Relaxed structures: V3Mo2Ru

Films of V3Mo2Ru with (010) faces were cut to different thicknesses. Each has the bulk's composition, and bare surfaces. Indices refer to the conventional cell of the ordered crystal (Cmmm). On the cubic axes of the simpler crystal in which Mo and Ru aren't told apart, (010) is of the type {110}. The in-plane lattice was held at the bulk's, and all atoms relaxed.

V3Mo2Ru (Cmmm), relaxed in PBEsol:
{"group": "Cmmm", "cell": {"a": 4.26, "b": 12.79, "c": 6.033}, "sites": [["Mo", "2b", 0, 0.5, 0], ["Mo", "2c", 0, 0.5, 0.5], ["Mo", "4i", 0, 0.1674, 0], ["Ru", "4j", 0, 0.1679, 0.5], ["V", "4k", 0, 0, 0.251], ["V", "8n", 0, 0.333, 0.2498]]}

V3Mo2Ru (Cmmm), relaxed in r2SCAN+D3(BJ)-ATM:
{"group": "Cmmm", "cell": {"a": 4.279, "b": 12.838, "c": 6.058}, "sites": [["Mo", "2b", 0, 0.5, 0], ["Mo", "2c", 0, 0.5, 0.5], ["Mo", "4i", 0, 0.1673, 0], ["Ru", "4j", 0, 0.1678, 0.5], ["V", "4k", 0, 0, 0.2514], ["V", "8n", 0, 0.3328, 0.2504]]}

The (010) surface of V3Mo2Ru (Cmmm), 6.4 Å film, relaxed in r2SCAN:
12
Lattice="6.0713 0 0 0 4.2893 0 0 0 17.2959" pbc="T T F"
Mo 0 2.145 6.498
V 1.539 0 6.582
V 4.532 0 6.582
Ru 3.036 2.145 6.647
Mo 0 0 8.648
Mo 3.036 0 8.648
V 1.489 2.145 8.648
V 4.582 2.145 8.648
Ru 3.036 2.145 10.649
V 1.539 0 10.714
V 4.532 0 10.714
Mo 0 2.145 10.798

The (010) surface of V3Mo2Ru (Cmmm), 6.4 Å film, relaxed in PBEsol:
12
Lattice="6.0325 0 0 0 4.2597 0 0 0 17.2959" pbc="T T F"
Mo 0 2.13 6.506
V 1.527 0 6.598
V 4.505 0 6.598
Ru 3.016 2.13 6.656
Mo 0 0 8.648
Mo 3.016 0 8.648
V 1.476 2.13 8.648
V 4.557 2.13 8.648
Ru 3.016 2.13 10.64
V 1.527 0 10.698
V 4.505 0 10.698
Mo 0 2.13 10.79

The (010) surface of V3Mo2Ru (Cmmm), 6.4 Å film, relaxed in r2SCAN+D3(BJ)-ATM:
12
Lattice="6.0576 0 0 0 4.2786 0 0 0 17.2959" pbc="T T F"
Mo 0 2.139 6.498
V 1.536 0 6.583
V 4.522 0 6.583
Ru 3.029 2.139 6.647
Mo 0 0 8.648
Mo 3.029 0 8.648
V 1.486 2.139 8.648
V 4.572 2.139 8.648
Ru 3.029 2.139 10.649
V 1.536 0 10.713
V 4.522 0 10.713
Mo 0 2.139 10.798

The (010) surface of V3Mo2Ru (Cmmm), 12.8 Å film, relaxed in r2SCAN:
24
Lattice="6.0713 0 0 0 4.2893 0 0 0 23.6924" pbc="T T F"
Mo 0 2.145 6.474
V 1.526 0 6.585
V 4.545 0 6.585
Ru 3.036 2.145 6.621
Mo 0 0 8.603
Mo 3.036 0 8.65
V 1.515 2.145 8.612
V 4.556 2.145 8.612
V 1.519 0 10.786
V 4.553 0 10.786
Mo 0 2.145 10.775
Ru 3.036 2.145 10.788
Mo 0 0 12.918
Ru 3.036 0 12.905
V 1.519 2.145 12.907
V 4.553 2.145 12.907
Mo 3.036 2.145 15.043
V 1.515 0 15.08
V 4.556 0 15.08
Mo 0 2.145 15.089
Ru 3.036 0 17.072
V 1.526 2.145 17.107
V 4.545 2.145 17.107
Mo 0 0 17.218

The (010) surface of V3Mo2Ru (Cmmm), 12.8 Å film, relaxed in PBEsol:
24
Lattice="6.0325 0 0 0 4.2597 0 0 0 23.6924" pbc="T T F"
Mo 0 2.13 6.51
V 1.514 0 6.623
V 4.518 0 6.623
Ru 3.016 2.13 6.65
Mo 0 0 8.627
V 1.502 2.13 8.636
V 4.531 2.13 8.636
Mo 3.016 0 8.671
V 1.505 0 10.791
V 4.527 0 10.791
Mo 0 2.13 10.78
Ru 3.016 2.13 10.794
Mo 0 0 12.912
Ru 3.016 0 12.899
V 1.505 2.13 12.902
V 4.527 2.13 12.902
Mo 3.016 2.13 15.022
V 1.502 0 15.057
V 4.531 0 15.057
Mo 0 2.13 15.066
Ru 3.016 0 17.042
V 1.514 2.13 17.069
V 4.518 2.13 17.069
Mo 0 0 17.182

The (010) surface of V3Mo2Ru (Cmmm), 12.8 Å film, relaxed in r2SCAN+D3(BJ)-ATM:
24
Lattice="6.0576 0 0 0 4.2786 0 0 0 23.6924" pbc="T T F"
Mo 0 2.139 6.481
V 1.523 0 6.593
V 4.535 0 6.593
Ru 3.029 2.139 6.628
Mo 0 0 8.611
V 1.511 2.139 8.621
V 4.546 2.139 8.621
Mo 3.029 0 8.658
V 1.515 0 10.788
V 4.542 0 10.788
Mo 0 2.139 10.777
Ru 3.029 2.139 10.791
Mo 0 0 12.916
Ru 3.029 0 12.902
V 1.515 2.139 12.904
V 4.542 2.139 12.904
Mo 3.029 2.139 15.034
V 1.511 0 15.072
V 4.546 0 15.072
Mo 0 2.139 15.082
Ru 3.029 0 17.065
V 1.523 2.139 17.1
V 4.535 2.139 17.1
Mo 0 0 17.212

The (010) surface of V3Mo2Ru (Cmmm), 19.2 Å film, relaxed in r2SCAN:
36
Lattice="6.0713 0 0 0 4.2893 0 0 0 30.089" pbc="T T F"
Mo 0 2.145 6.446
V 1.527 0 6.558
V 4.545 0 6.558
Ru 3.036 2.145 6.599
Mo 0 0 8.581
Mo 3.036 0 8.632
V 1.514 2.145 8.593
V 4.557 2.145 8.593
Mo 0 2.145 10.749
V 1.522 0 10.767
V 4.549 0 10.767
Ru 3.036 2.145 10.769
Mo 0 0 12.885
Ru 3.036 0 12.884
V 1.517 2.145 12.893
V 4.554 2.145 12.893
V 1.528 0 15.044
V 4.543 0 15.044
Mo 0 2.145 15.044
Mo 3.036 2.145 15.044
Mo 0 0 17.204
Ru 3.036 0 17.205
V 1.517 2.145 17.196
V 4.554 2.145 17.196
V 1.522 0 19.322
V 4.549 0 19.322
Mo 0 2.145 19.34
Ru 3.036 2.145 19.32
Mo 0 0 21.508
Mo 3.036 0 21.457
V 1.514 2.145 21.496
V 4.557 2.145 21.496
V 1.527 0 23.531
V 4.545 0 23.531
Ru 3.036 2.145 23.49
Mo 0 2.145 23.643

The (010) surface of V3Mo2Ru (Cmmm), 19.2 Å film, relaxed in PBEsol:
36
Lattice="6.0325 0 0 0 4.2597 0 0 0 30.089" pbc="T T F"
Mo 0 2.13 6.502
V 1.516 0 6.617
V 4.516 0 6.617
Ru 3.016 2.13 6.647
Mo 0 0 8.624
V 1.501 2.13 8.635
V 4.532 2.13 8.635
Mo 3.016 0 8.673
V 1.509 0 10.791
V 4.524 0 10.791
Mo 0 2.13 10.776
Ru 3.016 2.13 10.796
Mo 0 0 12.9
Ru 3.016 0 12.897
V 1.505 2.13 12.908
V 4.528 2.13 12.908
V 1.515 0 15.044
V 4.517 0 15.044
Mo 0 2.13 15.044
Mo 3.016 2.13 15.044
Mo 0 0 17.189
Ru 3.016 0 17.192
V 1.505 2.13 17.181
V 4.528 2.13 17.181
V 1.509 0 19.298
V 4.524 0 19.298
Mo 0 2.13 19.313
Ru 3.016 2.13 19.293
Mo 3.016 0 21.416
Mo 0 0 21.465
V 1.501 2.13 21.454
V 4.532 2.13 21.454
Ru 3.016 2.13 23.442
V 1.516 0 23.472
V 4.516 0 23.472
Mo 0 2.13 23.587

The (010) surface of V3Mo2Ru (Cmmm), 19.2 Å film, relaxed in r2SCAN+D3(BJ)-ATM:
36
Lattice="6.0576 0 0 0 4.2786 0 0 0 30.089" pbc="T T F"
Mo 0 2.139 6.461
V 1.524 0 6.575
V 4.534 0 6.575
Ru 3.029 2.139 6.613
Mo 0 0 8.596
Mo 3.029 0 8.648
V 1.511 2.139 8.61
V 4.547 2.139 8.61
V 1.518 0 10.777
V 4.539 0 10.777
Mo 0 2.139 10.759
Ru 3.029 2.139 10.779
Mo 0 0 12.891
Ru 3.029 0 12.889
V 1.514 2.139 12.898
V 4.544 2.139 12.898
V 1.524 0 15.044
V 4.533 0 15.044
Mo 0 2.139 15.044
Mo 3.029 2.139 15.044
Mo 0 0 17.198
Ru 3.029 0 17.2
V 1.514 2.139 17.191
V 4.544 2.139 17.191
V 1.518 0 19.312
V 4.539 0 19.312
Mo 0 2.139 19.33
Ru 3.029 2.139 19.31
Mo 3.029 0 21.441
Mo 0 0 21.493
V 1.511 2.139 21.479
V 4.547 2.139 21.479
V 1.524 0 23.514
V 4.534 0 23.514
Ru 3.029 2.139 23.476
Mo 0 2.139 23.628
